Relaxed structures: HfTiO4

In HfTiO4, one Ti atom in 4 was replaced by Sc or Pd. All runs used one cell of 24 atoms, in which the atoms and the lattice relaxed.

HfTiO4 (Pnc2), relaxed in r2SCAN:
{"group": "Pnc2", "cell": {"a": 5.03, "b": 4.758, "c": 5.654}, "sites": [["Hf", "2b", 0.5, 0, 0.3205], ["O", "4c", 0.1632, 0.743, 0.8853], ["O", "4c", 0.3178, 0.2116, 0.6115], ["Ti", "2a", 0, 0, 0.6858]]}

Sc substituting for Ti in HfTiO4 (Pnc2), 1 in 4, spin-polarized, relaxed in r2SCAN:
24
Lattice="-5.1308 4.8161 0 5.0594 4.7409 0 0.0357 -4.7785 -5.679" pbc="T T T"
O -1.604 1.033 -5.052
O 1.568 3.745 -5.052
O 1.622 -1.06 -5.021
O 3.473 1.022 -5.021
Ti 0.021 0.008 -4.653
Ti -0.056 4.77 -4.653
Hf -2.543 2.414 -3.852
Hf 2.507 2.365 -3.852
O -0.863 -1.208 -3.529
O -4.233 1.246 -3.529
O 0.771 1.237 -3.489
O -0.806 3.542 -3.489
O 3.349 1.32 -2.246
O -1.63 1.391 -2.188
O 1.594 3.387 -2.188
O -3.385 3.458 -2.246
Sc -0.054 7.168 -1.861
Ti -0.018 2.389 -1.792
Hf -2.583 4.797 -1.008
Hf 2.512 4.76 -0.983
O 0.805 1.134 -0.68
O -0.84 3.644 -0.68
O 4.191 3.666 -0.54
O 0.832 5.853 -0.54

Sc substituting for Ti in HfTiO4 (Pnc2), 1 in 4, spin-polarized, relaxed in PBEsol:
24
Lattice="-5.1004 4.8201 0 5.036 4.7519 0 0.0322 -4.786 -5.6462" pbc="T T T"
O 1.611 -1.055 -4.995
O -1.591 1.029 -5.028
O 3.457 1.021 -4.995
O 1.559 3.757 -5.028
Ti 0.031 0.022 -4.631
Ti -0.063 4.764 -4.631
Hf -2.532 2.408 -3.845
Hf 2.5 2.378 -3.845
O -0.857 -1.209 -3.506
O -4.211 1.243 -3.506
O 0.77 1.244 -3.456
O -0.802 3.542 -3.456
O 3.336 1.329 -2.238
O -1.621 1.396 -2.182
O 1.589 3.39 -2.182
O -3.368 3.456 -2.238
Ti -0.016 2.393 -1.773
Sc -0.048 7.179 -1.826
Hf -2.566 4.803 -1.008
Hf 2.502 4.769 -0.987
O 0.812 1.146 -0.667
O -0.844 3.64 -0.667
O 4.171 3.677 -0.532
O 0.833 5.861 -0.532

Pd substituting for Ti in HfTiO4 (Pnc2), 1 in 4, relaxed in r2SCAN:
24
Lattice="-5.0575 4.745 0 5.0898 4.7792 0 -0.0161 -4.7621 -5.6118" pbc="T T T"
O 1.617 -0.99 -4.993
O -1.601 0.987 -4.95
O 3.457 1.007 -4.993
O 1.617 3.775 -4.95
Ti 0.064 0.086 -4.647
Ti -0.048 4.676 -4.647
Hf -2.522 2.385 -3.812
Hf 2.538 2.377 -3.812
O -0.843 -1.231 -3.417
O -4.231 1.213 -3.417
O 0.845 1.228 -3.431
O -0.829 3.534 -3.431
O -1.585 1.373 -2.18
O 3.403 1.367 -2.162
O -3.387 3.395 -2.162
O 1.601 3.389 -2.18
Pd 0.024 7.143 -1.977
Ti 0.008 2.381 -1.739
Hf 2.553 4.771 -1.057
Hf -2.521 4.754 -0.965
O 0.839 1.17 -0.613
O -0.823 3.592 -0.613
O 4.253 3.647 -0.597
O 0.853 5.895 -0.597

Pd substituting for Ti in HfTiO4 (Pnc2), 1 in 4, relaxed in PBEsol:
24
Lattice="-5.0391 4.7408 0 5.0727 4.7765 0 -0.0168 -4.7587 -5.5851" pbc="T T T"
O 1.612 -0.984 -4.974
O 3.444 1.002 -4.974
O -1.594 0.982 -4.927
O 1.611 3.777 -4.927
Ti 0.064 0.084 -4.625
Ti -0.047 4.675 -4.625
Hf -2.511 2.385 -3.801
Hf 2.528 2.374 -3.801
O -0.842 -1.229 -3.397
O -4.214 1.212 -3.397
O 0.845 1.225 -3.404
O -0.829 3.534 -3.404
O -1.575 1.373 -2.174
O 1.592 3.385 -2.174
O 3.392 1.374 -2.149
O -3.375 3.385 -2.149
Pd 0.025 7.138 -1.967
Ti 0.008 2.379 -1.73
Hf 2.545 4.768 -1.062
Hf -2.511 4.75 -0.968
O 0.838 1.171 -0.601
O -0.821 3.588 -0.601
O 4.241 3.643 -0.595
O 0.848 5.892 -0.595

Pd substituting for Ti in HfTiO4 (Pnc2), 1 in 4, relaxed in HSE06:
24
Lattice="-5.0485 4.7372 0 5.084 4.7748 0 -0.0178 -4.756 -5.6005" pbc="T T T"
O 1.612 -0.983 -4.98
O 3.455 1.002 -4.98
O -1.597 0.975 -4.935
O 1.615 3.781 -4.935
Ti 0.07 0.096 -4.644
Ti -0.052 4.66 -4.644
Hf -2.525 2.375 -3.799
Hf 2.543 2.381 -3.799
O -0.829 -1.237 -3.402
O -4.237 1.219 -3.402
O 0.842 1.229 -3.435
O -0.824 3.527 -3.435
O -1.579 1.377 -2.173
O -3.389 3.379 -2.151
O 1.597 3.379 -2.173
O -1.642 6.114 -2.151
Pd 0.027 7.134 -1.976
Ti 0.009 2.378 -1.736
Hf -2.515 4.747 -0.964
Hf 2.551 4.765 -1.049
O 0.835 1.171 -0.617
O -0.817 3.585 -0.617
O 4.258 3.645 -0.603
O 0.844 5.886 -0.603
